Relaxed structures: MgNbRuAl

One point defect at a time was put into MgNbRuAl: Ru-on-Al antisite; Al-on-Nb antisite; Mg-on-Ru antisite. The perfect cell has 32 atoms. Its lattice was held, and the atoms relaxed.

A neutral Ru-on-Al antisite in MgNbRuAl (F-43m), 32-atom cell, spin-polarized, relaxed in r2SCAN:
{"group": "F-43m", "cell": {"a": 12.559}, "sites": [["Al", "4b", 0, 0, 0.5], ["Al", "24g", 0.0001, 0.25, 0.75], ["Mg", "16e", 0.1235, 0.1235, 0.1235], ["Mg", "16e", 0.126, 0.126, 0.626], ["Nb", "4c", 0.25, 0.25, 0.25], ["Nb", "4d", 0.25, 0.25, 0.75], ["Nb", "24f", 0, 0, 0.2522], ["Ru", "4a", 0, 0, 0], ["Ru", "16e", 0.1249, 0.1249, 0.3751], ["Ru", "16e", 0.126, 0.126, 0.874]]}

A neutral Ru-on-Al antisite in MgNbRuAl (F-43m), 32-atom cell, spin-polarized, relaxed in PBEsol:
{"group": "F-43m", "cell": {"a": 12.507}, "sites": [["Al", "4b", 0, 0, 0.5], ["Al", "24g", 0.0001, 0.25, 0.75], ["Mg", "16e", 0.1233, 0.1233, 0.1233], ["Mg", "16e", 0.126, 0.126, 0.626], ["Nb", "4c", 0.25, 0.25, 0.25], ["Nb", "4d", 0.25, 0.25, 0.75], ["Nb", "24f", 0, 0, 0.2517], ["Ru", "4a", 0, 0, 0], ["Ru", "16e", 0.1248, 0.1248, 0.3752], ["Ru", "16e", 0.1263, 0.1263, 0.8737]]}

A neutral Al-on-Nb antisite in MgNbRuAl (F-43m), 32-atom cell, spin-polarized, relaxed in r2SCAN:
{"group": "F-43m", "cell": {"a": 12.559}, "sites": [["Al", "4a", 0, 0, 0], ["Al", "4b", 0, 0, 0.5], ["Al", "4d", 0.25, 0.25, 0.75], ["Al", "24g", 0.0006, 0.25, 0.25], ["Mg", "16e", 0.1245, 0.1245, 0.1245], ["Mg", "16e", 0.1288, 0.1288, 0.6288], ["Nb", "4c", 0.25, 0.25, 0.25], ["Nb", "24f", 0, 0, 0.2507], ["Ru", "16e", 0.1226, 0.1226, 0.8774], ["Ru", "16e", 0.1253, 0.1253, 0.3747]]}

A neutral Al-on-Nb antisite in MgNbRuAl (F-43m), 32-atom cell, spin-polarized, relaxed in PBEsol:
{"group": "F-43m", "cell": {"a": 12.507}, "sites": [["Al", "4a", 0, 0, 0], ["Al", "4b", 0, 0, 0.5], ["Al", "4d", 0.25, 0.25, 0.75], ["Al", "24g", 0.0009, 0.25, 0.25], ["Mg", "16e", 0.1245, 0.1245, 0.1245], ["Mg", "16e", 0.1286, 0.1286, 0.6286], ["Nb", "4c", 0.25, 0.25, 0.25], ["Nb", "24f", 0, 0, 0.2507], ["Ru", "16e", 0.1226, 0.1226, 0.8774], ["Ru", "16e", 0.1252, 0.1252, 0.3748]]}

A neutral Mg-on-Ru antisite in MgNbRuAl (F-43m), 32-atom cell, relaxed in r2SCAN:
{"group": "F-43m", "cell": {"a": 12.559}, "sites": [["Al", "16e", 0.1226, 0.1226, 0.8774], ["Al", "16e", 0.1247, 0.1247, 0.3753], ["Mg", "4a", 0, 0, 0], ["Mg", "4b", 0, 0, 0.5], ["Mg", "4d", 0.25, 0.25, 0.75], ["Mg", "24g", 0.0016, 0.25, 0.25], ["Nb", "16e", 0.1237, 0.1237, 0.6237], ["Nb", "16e", 0.1248, 0.1248, 0.1248], ["Ru", "4c", 0.25, 0.25, 0.25], ["Ru", "24f", 0, 0, 0.2493]]}

A neutral Mg-on-Ru antisite in MgNbRuAl (F-43m), 32-atom cell, relaxed in PBEsol:
{"group": "F-43m", "cell": {"a": 12.507}, "sites": [["Al", "16e", 0.1224, 0.1224, 0.8776], ["Al", "16e", 0.1248, 0.1248, 0.3752], ["Mg", "4a", 0, 0, 0], ["Mg", "4b", 0, 0, 0.5], ["Mg", "4d", 0.25, 0.25, 0.75], ["Mg", "24g", 0.0014, 0.25, 0.25], ["Nb", "16e", 0.1233, 0.1233, 0.6233], ["Nb", "16e", 0.1248, 0.1248, 0.1248], ["Ru", "4c", 0.25, 0.25, 0.25], ["Ru", "24f", 0, 0, 0.2496]]}
